Relaxed structures: HfZrC2

Films of HfZrC2 with (11-20) faces were cut to different thicknesses. Each has the bulk's composition, and bare surfaces. The in-plane lattice was held at the bulk's, and all atoms relaxed.

The (11-20) surface of HfZrC2 (P-6m2), 5.0 Å film, relaxed in PBEsol:
12
Lattice="5.1855 0 0 0 5.7664 0 0 0 16.3294" pbc="T T F"
Zr 2.593 4.597 6.534
Hf 0 1.16 6.579
C 1.271 2.886 6.577
C 3.915 2.886 6.577
Zr 2.593 1.878 8.165
Hf 0 3.901 8.165
C 1.287 5.764 8.165
C 3.898 5.764 8.165
Hf 0 1.16 9.751
C 1.271 2.886 9.752
C 3.915 2.886 9.752
Zr 2.593 4.597 9.795

The (11-20) surface of HfZrC2 (P-6m2), 6.7 Å film, relaxed in PBEsol:
16
Lattice="5.1855 0 0 0 5.7664 0 0 0 17.9941" pbc="T T F"
Hf 0 0.926 6.518
C 0.77 2.961 6.573
C 4.415 2.961 6.573
Zr 2.593 4.523 6.629
Zr 2.593 1.966 8.076
C 1.349 5.763 8.078
C 3.836 5.763 8.078
Hf 0 3.967 8.361
Hf 0 1.084 9.633
C 1.349 2.88 9.916
C 3.836 2.88 9.916
Zr 2.593 4.849 9.919
C 0.77 0.078 11.421
C 4.415 0.078 11.421
Zr 2.593 1.64 11.365
Hf 0 3.81 11.476

The (11-20) surface of HfZrC2 (P-6m2), 8.3 Å film, relaxed in PBEsol:
20
Lattice="5.1855 0 0 0 5.7664 0 0 0 19.6588" pbc="T T F"
Zr 2.593 4.564 6.514
Hf 0 1.154 6.569
C 1.244 2.896 6.615
C 3.941 2.896 6.615
C 1.285 0.002 8.093
C 3.901 0.002 8.093
Zr 2.593 1.902 8.176
Hf 0 3.883 8.198
Hf 0 0.976 9.829
C 1.284 2.879 9.829
C 3.901 2.879 9.829
Zr 2.593 4.803 9.829
Zr 2.593 1.902 11.483
Hf 0 3.883 11.461
C 1.285 0.002 11.566
C 3.901 0.002 11.566
C 1.244 2.896 13.044
C 3.941 2.896 13.044
Hf 0 1.154 13.09
Zr 2.593 4.564 13.145

The (11-20) surface of HfZrC2 (P-6m2), 10.0 Å film, relaxed in PBEsol:
24
Lattice="5.1855 0 0 0 5.7664 0 0 0 21.3235" pbc="T T F"
Zr 2.593 4.562 6.504
Hf 0 1.155 6.557
C 1.244 2.895 6.626
C 3.942 2.895 6.626
C 1.284 0.002 8.083
C 3.901 0.002 8.083
Zr 2.593 1.905 8.192
Hf 0 3.882 8.212
Hf 0 0.967 9.81
Zr 2.593 4.804 9.801
C 1.277 2.882 9.858
C 3.908 2.882 9.858
Zr 2.593 1.92 11.522
Hf 0 3.85 11.514
C 1.277 5.765 11.465
C 3.908 5.765 11.465
Hf 0 0.999 13.112
Zr 2.593 4.788 13.132
C 1.284 2.885 13.241
C 3.901 2.885 13.241
C 1.244 0.012 14.697
C 3.942 0.012 14.697
Zr 2.593 1.679 14.819
Hf 0 4.038 14.767
